Relaxed structures: CdZrNi2In

A uniaxial stress strained CdZrNi2In along [001]. Positive strain is tensile. Indices refer to the conventional cell of the ordered crystal (Cmmm). On the tetragonal axes of the simpler crystal in which Cd and Zr aren't told apart, [001] is of the type <001>. The atoms and the rest of the lattice relaxed, so that the only stress is the imposed one.

CdZrNi2In (Cmmm), -1% uniaxial strain along [001], relaxed in PBEsol:
{"group": "Cmmm", "cell": {"a": 9.561, "b": 9.894, "c": 3.506}, "sites": [["Cd", "4j", 0, 0.3299, 0.5], ["In", "4e", 0.25, 0.25, 0], ["Ni", "4g", 0.1275, 0.5, 0], ["Ni", "4i", 0, 0.123, 0], ["Zr", "4h", 0.1705, 0, 0.5]]}

CdZrNi2In (Cmmm), -0.5% uniaxial strain along [001], relaxed in PBEsol:
{"group": "Cmmm", "cell": {"a": 9.541, "b": 9.872, "c": 3.524}, "sites": [["Cd", "4j", 0, 0.33, 0.5], ["In", "4e", 0.25, 0.25, 0], ["Ni", "4g", 0.1277, 0.5, 0], ["Ni", "4i", 0, 0.1231, 0], ["Zr", "4h", 0.1705, 0, 0.5]]}

CdZrNi2In (Cmmm), +0.5% uniaxial strain along [001], relaxed in PBEsol:
{"group": "Cmmm", "cell": {"a": 9.503, "b": 9.828, "c": 3.559}, "sites": [["Cd", "4j", 0, 0.33, 0.5], ["In", "4e", 0.25, 0.25, 0], ["Ni", "4g", 0.128, 0.5, 0], ["Ni", "4i", 0, 0.1234, 0], ["Zr", "4h", 0.1705, 0, 0.5]]}

CdZrNi2In (Cmmm), +1% uniaxial strain along [001], relaxed in PBEsol:
{"group": "Cmmm", "cell": {"a": 9.485, "b": 9.806, "c": 3.577}, "sites": [["Cd", "4j", 0, 0.33, 0.5], ["In", "4e", 0.25, 0.25, 0], ["Ni", "4g", 0.1281, 0.5, 0], ["Ni", "4i", 0, 0.1235, 0], ["Zr", "4h", 0.1705, 0, 0.5]]}

CdZrNi2In (Cmmm), +1% uniaxial strain along [001], other dimensions held, relaxed in PBEsol:
{"group": "Cmmm", "cell": {"a": 9.521, "b": 9.851, "c": 3.577}, "sites": [["Cd", "4j", 0, 0.3301, 0.5], ["In", "4e", 0.25, 0.25, 0], ["Ni", "4g", 0.1281, 0.5, 0], ["Ni", "4i", 0, 0.1232, 0], ["Zr", "4h", 0.1704, 0, 0.5]]}
